Relaxed structures: In3Sn

In In3Sn, one In atom in 24 (next to 10 In and 2 Sn) was replaced by Zn or Cd. All runs used one cell of 32 atoms, in which the atoms and the lattice relaxed.

In3Sn (Cmmm), relaxed in PBE:
{"group": "Cmmm", "cell": {"a": 6.958, "b": 8.774, "c": 3.613}, "sites": [["In", "2a", 0, 0, 0], ["In", "4f", 0.25, 0.25, 0.5], ["Sn", "2b", 0, 0.5, 0]]}

Zn substituting for In (next to 10 In and 2 Sn) in In3Sn (Cmmm), 1 in 24, relaxed in PBE:
{"group": "Fmmm", "cell": {"a": 13.861, "b": 14.348, "c": 17.549}, "sites": [["In", "4b", 0, 0, 0.5], ["In", "8d", 0.25, 0, 0.25], ["In", "8f", 0.25, 0.25, 0.25], ["In", "8h", 0, 0.2488, 0.5], ["In", "32p", 0.1204, 0.1203, 0.1211], ["In", "32p", 0.1266, 0.1264, 0.3746], ["Sn", "8c", 0, 0.25, 0.25], ["Sn", "8e", 0.25, 0.25, 0], ["Sn", "8g", 0.2497, 0, 0], ["Sn", "8i", 0, 0, 0.2522], ["Zn", "4a", 0, 0, 0]]}

Cd substituting for In (next to 10 In and 2 Sn) in In3Sn (Cmmm), 1 in 24, relaxed in PBE:
{"group": "Fmmm", "cell": {"a": 13.895, "b": 14.37, "c": 17.605}, "sites": [["Cd", "4a", 0, 0, 0], ["In", "4b", 0, 0, 0.5], ["In", "8d", 0.25, 0, 0.25], ["In", "8f", 0.25, 0.25, 0.25], ["In", "8h", 0, 0.2494, 0], ["In", "32p", 0.1232, 0.1231, 0.1239], ["In", "32p", 0.1258, 0.1254, 0.3752], ["Sn", "8c", 0, 0.25, 0.25], ["Sn", "8e", 0.25, 0.25, 0], ["Sn", "8g", 0.2481, 0, 0], ["Sn", "8i", 0, 0, 0.2512]]}
